CuAg2TaS2Te2 (Cmm2)

This crystal was built from Cu3TaS2Te2 (Cmm2; itself made from Cu3TaTe4 by substitution) by replacing 66.7% of the Cu by Ag in an ordered pattern.

Method
We optimised the atoms and lattice with plane-wave PBE in GPAW, keeping the symmetry. We then ran the hybrid PBE0 (VASP) and r2SCAN (VASP) on the result. For comparison we relaxed it with the machine-learned potential PET-OMat-S.

Computing times, on virtual CPUs of a shared server
Method | k-points | One run
PBE (GPAW) | 4×4×4 | 1.9 min on 2 CPUs
r2SCAN (VASP) | 4×4×4 | not given
PBE0 (VASP) | 2×2×2 | not given
PET-OMat-S | n/a | under 1 s on 1 CPU
One run is the wall time to compute the 8-atom cell from scratch, at fixed geometry with those k-points, plus any analysis of its bands, orbitals and charges, which differs between methods.

Spin-orbit coupling is left out of the properties listed below, though the crystal holds Te. The formation energy's elemental references include the S8 molecule.

Structure
{"space_group": "Cmm2 (No. 35)", "abc_angstrom": [8.476, 9.169, 5.85], "angles": [90, 90, 90], "sites": [["S", "4e", 0, 0.2011, 0.7502], ["Ag", "4c", 0.25, 0.25, 0.9905], ["Cu", "2a", 0, 0, 0.5014], ["Te", "4d", 0.2581, 0, 0.2628], ["Ta", "2a", 0, 0, 0.9916]]}

Stability
At 0 K, PET-OMat-S finds no imaginary vibration in a supercell of 64 atoms. Its PBE energy of mixing from Cu3TaS2Te2 and Ag3TaS2Te2 in the Cmm2 structure is −8 meV/atom.

Properties
Band gap (eV): PBE gives 1.42, PBE0 gives 2.91, r2SCAN gives 1.61
Formation energy (eV/atom): PBE gives −0.418, PET-OMat-S gives −0.427
Volume per atom (Å³): PBE gives 28.41, PET-OMat-S gives 28.24
Bulk modulus (GPa): PET-OMat-S gives 25
Harmonic-mean hole mass (m_e): PBE gives 0.56

In PBE the gap is indirect. LDA in the program VASP disagrees on the volume per atom, giving 25.15 Å³.